Monoclinic Li3Co4BiO8 from first principles

The starting structure is that of Li3Fe4SbO8 (C2/m), with Fe replaced by Co, and Sb replaced by Bi.

Method
VASP relaxed the atoms and the lattice in PBE+U, with PBE PAW potentials (Li_sv, O, Co, Bi), a 520 eV cutoff, Gaussian smearing of 0.05 eV, U = 3.32 eV on Co d and 5×5×5 k-points along the computed cell's own vectors. r2SCAN was run once at that geometry, with no U, from the same starting spins. The spins are collinear and spin–orbit coupling is left out, so no moment has an orbital part. An atom's moment is the part within a sphere round it, so the atoms' moments needn't add up to the cell's. In a test, such moments on V to Ni lay typically 0.2 to 0.4 μB from measured ordered moments. In a test, a search of spin orders like the one below ended with antiparallel spins for three in four known antiferromagnets, and with parallel ones for seven in eight ferromagnets.

Computing times, on virtual CPUs of a shared server
Method | k-points | Work | Runs | Total CPU time
PBE+U (VASP) | 5×5×5 | 1 cell of 16 atoms, relaxed | 14 | 15 h
r2SCAN (VASP) | 5×5×5 | 1 cell of 16 atoms, fixed geometry | 1 | 2.8 h
A total includes any relaxation, mostly from another method's geometry, and further runs for band edges, spin states, other properties or references, whose cells and meshes can differ.

The PBE+U formation energy is against the pure elements, each relaxed by the same method but with no U on Co. It includes the fitted corrections of Wang et al. (2021) that the Materials Project uses: −0.687 eV for each O and −1.638 eV for each Co. In a test on known compounds, such values lay typically 0.05 eV per atom from measured enthalpies, and over 0.18 in one case of ten. It doesn't show whether the crystal is stable against other compounds.

Structure
The crystal is monoclinic (C2/m). Its 16-atom cell in POSCAR format:
Li3Co4BiO8
1.0
5.193 -3.097 0.0396
5.193 3.097 0.0396
-3.6409 0 5.0334
Li O Co Bi
3 8 4 1
Direct
0.5 0 0
0 0.5 0
0 0 0.5
0.7505 0.7505 0.2604
0.7481 0.2574 0.7573
0.2574 0.7481 0.7573
0.2495 0.2495 0.7396
0.2497 0.2497 0.2688
0.2519 0.7426 0.2427
0.7426 0.2519 0.2427
0.7503 0.7503 0.7312
0 0 0
0 0.5 0.5
0.5 0 0.5
0.5 0.5 0.5
0.5 0.5 0

Spin moments in μB, in the same order of atoms:
PBE+U: 0.00 0.00 0.00 0.00 −0.04 0.04 0.00 0.00 −0.04 0.04 0.00 2.66 2.70 −2.70 −2.66 0.00
r2SCAN: 0.00 0.00 0.00 0.00 −0.04 0.04 0.00 0.00 −0.04 0.04 0.00 2.61 0.96 −0.96 −2.61 0.00

Results
Property | Method and value
Net spin moment of the 16-atom cell | PBE+U gives 0.00 μB, r2SCAN gives 0.00 μB
Formation energy | PBE+U gives −1.584 eV/atom
Volume | PBE+U gives 10.17 Å³ per atom

In PBE+U the state given has antiparallel spins that cancel, and a gap at the computed k-points. Its spins started with sizes of 0.6 μB on Co. The crystal was first relaxed from a start with parallel spins, and two other patterns of signs were then tried at that geometry. The lower lay 33 meV per atom of Co below the first state, so it was relaxed in its turn and is the one given. The first had parallel spins, with a net moment of 12.00 μB for this cell. An order that wasn't tried may lie lower. The relaxation kept the symmetry of the atoms and their starting spins. Any distortions of under 0.02 Å were then averaged out. r2SCAN reached another spin state than PBE+U did.